Relaxed structures: Ba2SrAg6

One point defect at a time was put into Ba2SrAg6: H interstitial; C interstitial. The perfect cell has 27 atoms. Its lattice was held, and the atoms relaxed.

Ba2SrAg6 (P-31m), relaxed in r2SCAN:
{"group": "P-31m", "cell": {"a": 8.372, "c": 4.253}, "sites": [["Ag", "6k", 0, 0.3308, 0.5002], ["Ba", "2c", "1/3", "2/3", 0], ["Sr", "1a", 0, 0, 0]]}

Ba2SrAg6 (P-31m), relaxed in PBEsol:
{"group": "P-31m", "cell": {"a": 8.279, "c": 4.143}, "sites": [["Ag", "6k", 0, 0.3311, 0.5004], ["Ba", "2c", "1/3", "2/3", 0], ["Sr", "1a", 0, 0, 0]]}

A neutral H interstitial in Ba2SrAg6 (P-31m), 27-atom cell, relaxed in r2SCAN:
28
Lattice="8.3725 0 4.2529 -4.1862 7.2508 4.2529 -4.1862 -7.2508 4.2529" pbc="T T T"
Ag -1.461 -2.327 2.038
Ag 2.745 0.102 2.038
Ag -1.424 2.467 2.115
Ba -0.013 -4.672 4.246
Ba 4.052 -2.324 4.246
H 1.281 -2.219 4.262
Sr -0.006 0.011 4.252
Ag 1.33 -2.304 6.311
Ag -1.427 2.471 6.327
Ag -2.849 -4.78 6.388
Ag 2.759 -4.778 6.446
Ag -5.638 0.091 6.377
Ag -2.814 0.086 6.384
Ag 5.564 0.077 6.388
Ag 1.333 2.48 6.384
Ag 2.74 4.929 6.377
Ag -1.456 -2.324 6.475
Ag 2.74 0.099 6.475
Ag -2.86 4.954 6.455
Sr 4.152 -7.191 8.492
Ba -0.046 -4.763 8.52
Ba -4.262 -2.345 8.497
Ba 4.148 -2.342 8.52
Sr -0.05 0.087 8.521
Ba 4.161 2.518 8.497
Ag 1.337 -2.316 10.608
Ag -2.813 0.081 10.618
Ag 1.336 2.477 10.618

A neutral H interstitial in Ba2SrAg6 (P-31m), 27-atom cell, relaxed in PBEsol:
28
Lattice="8.2787 0 4.1432 -4.1394 7.1696 4.1432 -4.1394 -7.1696 4.1432" pbc="T T T"
Ag -1.439 -2.302 1.989
Ag 2.714 0.095 1.989
Ag -1.412 2.446 2.05
Ba -0.024 -4.637 4.139
Ba 4.028 -2.298 4.139
Sr -0.018 0.031 4.145
H 1.272 -2.203 4.157
Ag 1.317 -2.281 6.14
Ag -2.816 -4.725 6.226
Ag -5.574 0.088 6.2
Ag -2.786 0.086 6.218
Ag 5.5 0.076 6.226
Ag -1.416 2.453 6.167
Ag 1.318 2.455 6.218
Ag 2.711 4.871 6.2
Ag 2.724 -4.718 6.287
Ag -1.437 -2.3 6.318
Ag 2.71 0.095 6.318
Ag -2.826 4.894 6.309
Sr 4.104 -7.109 8.27
Ba -0.052 -4.721 8.301
Ba -4.216 -2.318 8.274
Ba 4.114 -2.316 8.301
Sr -0.055 0.096 8.3
Ba 4.115 2.492 8.274
Ag 1.323 -2.292 10.32
Ag -2.785 0.08 10.341
Ag 1.323 2.452 10.341

A neutral C interstitial in Ba2SrAg6 (P-31m), 27-atom cell, relaxed in r2SCAN:
{"group": "C2/m", "cell": {"a": 11.935, "b": 14.502, "c": 9.391, "beta": 107.62}, "sites": [["Ag", "4i", 0.0561, 0, 0.388], ["Ag", "4i", 0.073, 0.5, 0.2481], ["Ag", "4i", 0.1876, 0.5, 0.0153], ["Ag", "8j", 0.0588, 0.3338, 0.3934], ["Ag", "8j", 0.1207, 0.1644, 0.2896], ["Ag", "8j", 0.2277, 0.1632, 0.0628], ["Ba", "4g", 0, 0.3102, 0], ["Ba", "8j", 0.1687, 0.1601, 0.6729], ["C", "2b", 0, 0.5, 0], ["Sr", "2a", 0, 0, 0], ["Sr", "4i", 0.1675, 0.5, 0.652]]}

A neutral C interstitial in Ba2SrAg6 (P-31m), 27-atom cell, relaxed in PBEsol:
{"group": "C2/m", "cell": {"a": 11.713, "b": 14.339, "c": 9.258, "beta": 108.39}, "sites": [["Ag", "4i", 0.0566, 0, 0.3886], ["Ag", "4i", 0.0724, 0.5, 0.2474], ["Ag", "4i", 0.187, 0.5, 0.0142], ["Ag", "8j", 0.0601, 0.3336, 0.3944], ["Ag", "8j", 0.1236, 0.1647, 0.2927], ["Ag", "8j", 0.2292, 0.1636, 0.0645], ["Ba", "4g", 0, 0.3085, 0], ["Ba", "8j", 0.1679, 0.1596, 0.6745], ["C", "2b", 0, 0.5, 0], ["Sr", "2a", 0, 0, 0], ["Sr", "4i", 0.1672, 0.5, 0.6509]]}
